Relaxed structures: Sr2Ti2Sb2OF2

Biaxial strain was applied to Sr2Ti2Sb2OF2 in the (001) plane. Positive strain is tensile. Indices refer to the conventional cell of the ordered crystal (I4/mmm). The atoms and the rest of the lattice relaxed, so that the only stress is the imposed one.

Sr2Ti2Sb2OF2 (I4/mmm), relaxed in r2SCAN:
{"group": "I4/mmm", "cell": {"a": 4.099, "c": 21.067}, "sites": [["F", "4d", 0, 0.5, 0.25], ["O", "2b", 0, 0, 0.5], ["Sb", "4e", 0, 0, 0.0956], ["Sr", "4e", 0, 0, 0.3163], ["Ti", "4c", 0, 0.5, 0]]}

Sr2Ti2Sb2OF2 (I4/mmm), relaxed in PBEsol:
{"group": "I4/mmm", "cell": {"a": 4.054, "c": 20.943}, "sites": [["F", "4d", 0, 0.5, 0.25], ["O", "2b", 0, 0, 0.5], ["Sb", "4e", 0, 0, 0.096], ["Sr", "4e", 0, 0, 0.3165], ["Ti", "4c", 0, 0.5, 0]]}

Sr2Ti2Sb2OF2 (I4/mmm), relaxed in r2SCAN+SOC:
{"group": "I4/mmm", "cell": {"a": 4.097, "c": 21.075}, "sites": [["F", "4d", 0, 0.5, 0.25], ["O", "2b", 0, 0, 0.5], ["Sb", "4e", 0, 0, 0.0956], ["Sr", "4e", 0, 0, 0.3163], ["Ti", "4c", 0, 0.5, 0]]}

Sr2Ti2Sb2OF2 (I4/mmm), +0.75% biaxial strain in the (001) plane, relaxed in r2SCAN:
{"group": "I4/mmm", "cell": {"a": 4.129, "c": 20.893}, "sites": [["F", "4d", 0, 0.5, 0.25], ["O", "2b", 0, 0, 0.5], ["Sb", "4e", 0, 0, 0.0959], ["Sr", "4e", 0, 0, 0.3162], ["Ti", "4c", 0, 0.5, 0]]}

Sr2Ti2Sb2OF2 (I4/mmm), +0.75% biaxial strain in the (001) plane, relaxed in PBEsol:
{"group": "I4/mmm", "cell": {"a": 4.084, "c": 20.757}, "sites": [["F", "4d", 0, 0.5, 0.25], ["O", "2b", 0, 0, 0.5], ["Sb", "4e", 0, 0, 0.0963], ["Sr", "4e", 0, 0, 0.3164], ["Ti", "4c", 0, 0.5, 0]]}

Sr2Ti2Sb2OF2 (I4/mmm), +1.5% biaxial strain in the (001) plane, relaxed in r2SCAN:
{"group": "I4/mmm", "cell": {"a": 4.16, "c": 20.724}, "sites": [["F", "4d", 0, 0.5, 0.25], ["O", "2b", 0, 0, 0.5], ["Sb", "4e", 0, 0, 0.0961], ["Sr", "4e", 0, 0, 0.3161], ["Ti", "4c", 0, 0.5, 0]]}

Sr2Ti2Sb2OF2 (I4/mmm), +1.5% biaxial strain in the (001) plane, relaxed in PBEsol:
{"group": "I4/mmm", "cell": {"a": 4.115, "c": 20.57}, "sites": [["F", "4d", 0, 0.5, 0.25], ["O", "2b", 0, 0, 0.5], ["Sb", "4e", 0, 0, 0.0965], ["Sr", "4e", 0, 0, 0.3163], ["Ti", "4c", 0, 0.5, 0]]}

Sr2Ti2Sb2OF2 (I4/mmm), +2.25% biaxial strain in the (001) plane, relaxed in r2SCAN:
{"group": "I4/mmm", "cell": {"a": 4.191, "c": 20.558}, "sites": [["F", "4d", 0, 0.5, 0.25], ["O", "2b", 0, 0, 0.5], ["Sb", "4e", 0, 0, 0.0963], ["Sr", "4e", 0, 0, 0.3159], ["Ti", "4c", 0, 0.5, 0]]}

Sr2Ti2Sb2OF2 (I4/mmm), +2.25% biaxial strain in the (001) plane, relaxed in PBEsol:
{"group": "I4/mmm", "cell": {"a": 4.145, "c": 20.387}, "sites": [["F", "4d", 0, 0.5, 0.25], ["O", "2b", 0, 0, 0.5], ["Sb", "4e", 0, 0, 0.0968], ["Sr", "4e", 0, 0, 0.3162], ["Ti", "4c", 0, 0.5, 0]]}

Sr2Ti2Sb2OF2 (I4/mmm), +2.25% biaxial strain in the (001) plane, relaxed in r2SCAN+SOC:
{"group": "I4/mmm", "cell": {"a": 4.189, "c": 20.553}, "sites": [["F", "4d", 0, 0.5, 0.25], ["O", "2b", 0, 0, 0.5], ["Sb", "4e", 0, 0, 0.0963], ["Sr", "4e", 0, 0, 0.316], ["Ti", "4c", 0, 0.5, 0]]}

Sr2Ti2Sb2OF2 (I4/mmm), +2.25% biaxial strain in the (001) plane, other dimensions held, relaxed in r2SCAN:
{"group": "I4/mmm", "cell": {"a": 4.191, "c": 21.066}, "sites": [["F", "4d", 0, 0.5, 0.25], ["O", "2b", 0, 0, 0.5], ["Sb", "4e", 0, 0, 0.0949], ["Sr", "4e", 0, 0, 0.3157], ["Ti", "4c", 0, 0.5, 0]]}

Sr2Ti2Sb2OF2 (I4/mmm), +2.25% biaxial strain in the (001) plane, other dimensions held, relaxed in PBEsol:
{"group": "I4/mmm", "cell": {"a": 4.145, "c": 20.943}, "sites": [["F", "4d", 0, 0.5, 0.25], ["O", "2b", 0, 0, 0.5], ["Sb", "4e", 0, 0, 0.0953], ["Sr", "4e", 0, 0, 0.3159], ["Ti", "4c", 0, 0.5, 0]]}
